Relaxed structures: YSc2Pd3

In YSc2Pd3, every Pd atom was replaced by Ni or Au. Each began in the structure of YSc2Pd3, and the atoms and the lattice relaxed within its symmetry.

YSc2Pd3 (P4/mmm), relaxed in rev-vdW-DF2 (VASP):
{"group": "P4/mmm", "cell": {"a": 3.348, "c": 10.098}, "sites": [["Pd", "1d", 0.5, 0.5, 0.5], ["Pd", "2h", 0.5, 0.5, 0.1881], ["Sc", "2g", 0, 0, 0.3402], ["Y", "1a", 0, 0, 0]]}

YSc2Pd3 (P4/mmm), relaxed in r2SCAN+rVV10 (our DFT code):
{"group": "P4/mmm", "cell": {"a": 3.341, "c": 10.103}, "sites": [["Pd", "1d", 0.5, 0.5, 0.5], ["Pd", "2h", 0.5, 0.5, 0.1896], ["Sc", "2g", 0, 0, 0.3404], ["Y", "1a", 0, 0, 0]]}

YSc2Pd3 (P4/mmm), relaxed in LDA (SIESTA):
{"group": "P4/mmm", "cell": {"a": 3.284, "c": 9.941}, "sites": [["Pd", "1d", 0.5, 0.5, 0.5], ["Pd", "2h", 0.5, 0.5, 0.1892], ["Sc", "2g", 0, 0, 0.3403], ["Y", "1a", 0, 0, 0]]}

YSc2Ni3 (P4/mmm), relaxed in rev-vdW-DF2 (VASP):
{"group": "P4/mmm", "cell": {"a": 3.213, "c": 9.648}, "sites": [["Ni", "1d", 0.5, 0.5, 0.5], ["Ni", "2h", 0.5, 0.5, 0.19], ["Sc", "2g", 0, 0, 0.3401], ["Y", "1a", 0, 0, 0]]}

YSc2Ni3 (P4/mmm), relaxed in r2SCAN+rVV10 (our DFT code):
{"group": "P4/mmm", "cell": {"a": 3.203, "c": 9.66}, "sites": [["Ni", "1d", 0.5, 0.5, 0.5], ["Ni", "2h", 0.5, 0.5, 0.192], ["Sc", "2g", 0, 0, 0.3406], ["Y", "1a", 0, 0, 0]]}

YSc2Ni3 (P4/mmm), relaxed in LDA (SIESTA):
{"group": "P4/mmm", "cell": {"a": 3.123, "c": 9.458}, "sites": [["Ni", "1d", 0.5, 0.5, 0.5], ["Ni", "2h", 0.5, 0.5, 0.1928], ["Sc", "2g", 0, 0, 0.3404], ["Y", "1a", 0, 0, 0]]}

YSc2Au3 (P4/mmm), relaxed in r2SCAN+rVV10 (our DFT code):
{"group": "P4/mmm", "cell": {"a": 3.441, "c": 10.262}, "sites": [["Au", "1d", 0.5, 0.5, 0.5], ["Au", "2h", 0.5, 0.5, 0.1897], ["Sc", "2g", 0, 0, 0.3398], ["Y", "1a", 0, 0, 0]]}

YSc2Au3 (P4/mmm), relaxed in LDA (SIESTA):
{"group": "P4/mmm", "cell": {"a": 3.356, "c": 10.146}, "sites": [["Au", "1d", 0.5, 0.5, 0.5], ["Au", "2h", 0.5, 0.5, 0.1906], ["Sc", "2g", 0, 0, 0.3403], ["Y", "1a", 0, 0, 0]]}

YSc2Ni3 (P4/mmm), held on the lattice of YSc2Pd3, relaxed in r2SCAN (our DFT code):
{"group": "P4/mmm", "cell": {"a": 3.355, "c": 10.139}, "sites": [["Ni", "1d", 0.5, 0.5, 0.5], ["Ni", "2h", 0.5, 0.5, 0.1948], ["Sc", "2g", 0, 0, 0.3406], ["Y", "1a", 0, 0, 0]]}

YSc2Ni3 (P4/mmm), held on the lattice of YSc2Pd3, relaxed in PBEsol (our DFT code):
{"group": "P4/mmm", "cell": {"a": 3.325, "c": 10.052}, "sites": [["Ni", "1d", 0.5, 0.5, 0.5], ["Ni", "2h", 0.5, 0.5, 0.1933], ["Sc", "2g", 0, 0, 0.3403], ["Y", "1a", 0, 0, 0]]}

YSc2Ni3 (P4/mmm), held on the lattice of YSc2Pd3, relaxed in rev-vdW-DF2 (VASP):
{"group": "P4/mmm", "cell": {"a": 3.348, "c": 10.098}, "sites": [["Ni", "1d", 0.5, 0.5, 0.5], ["Ni", "2h", 0.5, 0.5, 0.1918], ["Sc", "2g", 0, 0, 0.3401], ["Y", "1a", 0, 0, 0]]}

YSc2Ni3 (P4/mmm), held on the lattice of YSc2Pd3, relaxed in r2SCAN+rVV10 (our DFT code):
{"group": "P4/mmm", "cell": {"a": 3.341, "c": 10.104}, "sites": [["Ni", "1d", 0.5, 0.5, 0.5], ["Ni", "2h", 0.5, 0.5, 0.1944], ["Sc", "2g", 0, 0, 0.3406], ["Y", "1a", 0, 0, 0]]}

YSc2Ni3 (P4/mmm), held on the lattice of YSc2Pd3, relaxed in LDA (SIESTA):
{"group": "P4/mmm", "cell": {"a": 3.284, "c": 9.941}, "sites": [["Ni", "1d", 0.5, 0.5, 0.5], ["Ni", "2h", 0.5, 0.5, 0.1982], ["Sc", "2g", 0, 0, 0.3408], ["Y", "1a", 0, 0, 0]]}
